Orthorhombic FeCoPdIr from first principles

FeCoPdIr was built from FeCoPdNi (Pmmm; itself made from Ni3Fe by substitution) by replacing Ni by Ir.

How was it computed?
GPAW relaxed the cell in PBEsol, with GPAW's PBE PAW data sets, plane waves to 650 eV, Gaussian smearing of 0.1 eV. A copy was also relaxed with the machine-learned potential SevenNet-0.

Computing times, on virtual CPUs of a shared server
Method | k-points | One run
PBEsol (GPAW) | 10×10×10 | 7.1 min on 8 CPUs
SevenNet-0 | n/a | under 1 s on 1 CPU
One run is the wall time to compute the 4-atom cell from scratch, at fixed geometry with those k-points, plus any analysis of its bands, orbitals and charges, which differs between methods.

The density of states is a broadened average over interpolated bands, and can be 20% or more from the value at the Fermi level itself. The Fermi velocity is from interpolated bands, which at times puts it 10 to 20% too low. The spins were started parallel, and another order may lie lower.

Where are the atoms?
The crystal is orthorhombic (Pmmm). Its primitive cell in extended XYZ format, in Å:
4
Lattice="3.7542 0 0 0 3.6174 0 0 0 3.7509" pbc="T T T"
Fe 0 0 0
Co 1.877 0 1.875
Ir 1.877 1.809 0
Pd 0 1.809 1.875

What does the calculation predict?
Property | PBEsol | SevenNet-0
Formation energy (eV/atom) | 0.062 | 0.043
Spin moment per atom (μB) | 1.21 | n/a
Volume per atom (Å³) | 12.73 | 13.10
Bulk modulus (GPa) | n/a | 156
Density of states at E_F (states/eV per atom) | 1.13 | n/a
Mean Fermi velocity (10⁵ m/s) | 3.0 | n/a

It has no band gap in PBEsol, and the states at the Fermi level are mainly Co d and Ir d.

What is known of its stability?
At 0 K, SevenNet-0 finds it unstable, with imaginary vibration in a supercell of 32 atoms (down to 27i cm⁻¹). In PBEsol it is unstable against its elements.